Crystal record: ZnSnNAs (R3m)

ZnSnNAs was modelled from CdSnNAs (R3m; itself made from InAs by substitution) by replacing Cd by Zn.

VASP relaxed the cell in PBEsol, with PBE PAW potentials (N, Zn, As, Sn_d), a 520 eV cutoff, Gaussian smearing of 0.1 eV. A copy was also relaxed with the machine-learned potential PET-OMAD-S.

Computing times, on virtual CPUs of a shared server
Method | k-points | One run
PBEsol (VASP) | 12×12×12 | 2.8 min on 1 CPU
PET-OMAD-S | n/a | under 1 s on 1 CPU
One run is the wall time to compute the 4-atom cell from scratch, at fixed geometry with those k-points, plus any analysis of its bands, orbitals and charges, which differs between methods.

A machine-learned potential finds that this structure, once disturbed, distorts and gains at least 26 meV per atom. The density of states is a broadened average over interpolated bands, and can be 20% or more from the value at the Fermi level itself. The Fermi velocity is from interpolated bands, which at times puts it 10 to 20% too low.

Method | Formation energy (eV/atom) | Volume per atom (Å³) | Density of states at E_F (states/eV per atom) | Mean Fermi velocity (10⁵ m/s)
PBEsol | 0.148 | 18.74 | 0.33 | 4.3
PET-OMAD-S | 0.148 | 18.71 | n/a | n/a

It has no band gap in PBEsol.

At 0 K, PET-OMAD-S finds almost no stiffness against one strain. In PBEsol it is unstable against its elements.

The crystal is trigonal (R3m). Its primitive cell in fractional coordinates:
a, b, c = 3.726, 3.726, 6.594 Å; α, β, γ = 90°, 106.41°, 120°
N 0.0073 0.5037 0.511
As 0.9959 0.998 0.9939
Zn 0.2231 0.6115 0.8346
Sn 0.2737 0.1368 0.4105